Relaxed structures: In3SbTe2

In In3SbTe2, one Te atom in 10 was replaced by P, Cl or Se. All runs used one cell of 30 atoms, in which the atoms and the lattice relaxed.

In3SbTe2 (C2/m), relaxed in PBEsol:
{"group": "C2/m", "cell": {"a": 7.473, "b": 12.942, "c": 4.33, "beta": 125.35}, "sites": [["In", "2a", 0, 0, 0], ["In", "4g", 0, 0.3405, 0], ["Sb", "2d", 0, 0.5, 0.5], ["Te", "4h", 0, 0.1714, 0.5]]}

P substituting for Te in In3SbTe2 (C2/m), 1 in 10, relaxed in PBEsol:
30
Lattice="-6.431 -3.0176 -6.4373 -6.431 -3.0176 6.4373 -8.5837 6.0548 0" pbc="T T T"
In -15.011 3.029 -6.425
In -12.766 -0.252 -4.387
In -8.597 0.094 -4.37
Te -8.589 -2.992 -4.241
Te -12.862 2.956 -4.233
In -10.898 -2.997 -2.231
Te -14.995 -0.005 -2.222
Te -10.694 0.013 -2.165
Te -6.434 0.006 -2.21
In -15.018 3.023 -2.074
In -10.726 3.033 -2.033
Sb -8.636 -3.014 -0.066
Sb -12.865 -3.012 0.017
In -17.157 0.016 -0.018
In -12.871 0.02 0.012
Sb -12.895 3.046 0.014
Sb -8.556 3.02 0.014
In -8.378 -0.002 0.196
In -4.489 0.014 0.196
In -10.702 -3.1 2.067
In -6.533 -2.754 2.051
In -10.726 3.033 2.054
Te -10.71 -0.013 2.197
P -6.434 0.006 2.223
Te -15.02 0.093 2.205
In -8.4 -0.009 4.206
Te -12.887 3.054 4.216
Te -8.605 -3.019 4.272
In -12.864 0.026 4.363
Sb -10.662 0.008 6.371

Cl substituting for Te in In3SbTe2 (C2/m), 1 in 10, relaxed in PBEsol:
30
Lattice="-6.4925 -3.0407 -6.4775 -6.4925 -3.0407 6.4775 -8.6639 6.0967 0" pbc="T T T"
In -13.034 0.012 -4.404
In -8.663 -0.01 -4.421
Te -13.012 3.066 -4.255
Te -8.675 -3.057 -4.246
Te -10.862 -0.009 -2.257
Te -15.149 -0.014 -2.225
Te -6.495 0.005 -2.228
In -15.156 3.055 -2.059
In -10.827 3.053 -2.102
In -10.762 -3.029 -2.012
Sb -12.987 -3.036 -0.038
Sb -8.608 -3.006 0.043
In -17.319 0.012 0.033
In -12.986 0.007 -0.008
In -8.695 0.006 -0.033
In -4.295 0.003 -0.033
Sb -8.673 3.031 0
Sb -4.382 3.015 0.043
Sb -12.98 3.074 0
In -10.819 -3.022 2.057
In -15.112 3.053 2.074
In -10.827 3.053 2.062
Te -15.134 -0.001 2.222
Te -10.807 0.025 2.231
Cl -6.495 0.005 2.207
Te -8.62 -3.022 4.22
Te -12.997 3.08 4.252
In -12.99 0.011 4.419
In -8.72 -0.003 4.465
In -6.496 -3.038 6.47

Se substituting for Te in In3SbTe2 (C2/m), 1 in 10, relaxed in PBEsol:
30
Lattice="-6.4703 -3.0299 -6.4469 -6.4703 -3.0299 6.4469 -8.6361 6.0792 0" pbc="T T T"
In -15.104 3.046 -6.44
In -12.908 -0.103 -4.391
In -8.644 0.042 -4.387
Te -8.642 -3.022 -4.238
Te -12.95 3.014 -4.238
Te -15.091 -0.003 -2.221
Te -10.789 0.009 -2.198
Te -6.473 0.006 -2.214
In -10.853 -3.013 -2.119
In -15.105 3.042 -2.066
In -10.791 3.045 -2.054
Sb -12.943 -3.024 -0.001
Sb -8.639 -3.019 -0.02
In -17.261 0.015 -0.001
In -12.949 0.015 0.007
Sb -8.624 3.028 0.009
Sb -12.958 3.063 0.009
In -8.551 0 0.075
In -4.395 0.012 0.075
In -10.772 -3.06 2.06
In -6.508 -2.915 2.056
In -10.791 3.045 2.055
Te -15.103 0.047 2.209
Te -10.774 0.004 2.209
Se -6.473 0.006 2.213
Te -8.628 -3.027 4.249
Te -12.961 3.064 4.226
In -8.564 -0.005 4.328
In -12.948 0.019 4.381
Sb -10.778 0.001 6.427
